Orthorhombic ZnFeO2 from first principles

ZnFeO2 was modelled from CdFeO2 (P4/mmm; itself made from FeO by substitution) by replacing Cd by Zn.

How was it computed?
The geometry is from PBE (VASP, 520 eV cutoff) under symmetry constraints. Single-point runs followed with rSCAN (GPAW).

Computing times, on virtual CPUs of a shared server
Method | k-points | One run
PBE (VASP) | 11×7×7 | not given
rSCAN (GPAW) | 11×7×7 | 15 min on 8 CPUs
One run is the wall time to compute the 8-atom cell from scratch, at fixed geometry with those k-points, plus any analysis of its bands, orbitals and charges, which differs between methods.

The density of states is a broadened average over interpolated bands, and can be 20% or more from the value at the Fermi level itself. PBE often misses the gap of magnetic compounds like this one. Bulk ZnFeO2 was computed with one antiparallel order, which can lower its symmetry. At its relaxed geometry under PBE, the parallel order ends about 80 meV per magnetic atom higher, and no other order was tried.

Where are the atoms?
The crystal is orthorhombic (Pmmm). Its 8-atom cell in extended XYZ format, in Å:
8
Lattice="-2.9845 0 0 0 -3.1498 -4.3286 0 -3.1498 4.3286" pbc="T T T"
O 0 -3.15 -2.164
O -1.492 -4.725 0
O 0 -3.15 2.164
O -1.492 -1.575 0
Fe -1.492 -1.575 -2.164
Fe -1.492 -1.575 2.164
Zn 0 0 0
Zn 0 -3.15 0

What is known of its stability?
The machine-learned potential PET-OMat-S relaxes the crystal into a higher symmetry, or very nearly so.

What does the calculation predict?
Method | Formation energy (eV/atom) | Volume per atom (Å³) | Density of states within 0.4 eV of E_F (states/eV per atom)
PBE | −1.036 | 10.17 | 0.61
rSCAN | n/a | n/a | 0.47

It has no band gap in PBE, and the states at the Fermi level are mainly Fe d. LDA+U in the program GPAW has no result, as it didn't converge within the allowed steps.

What has been measured?
A sample of this composition has been made, with a cell that fits Fm-3m (Baranov et al., 2011).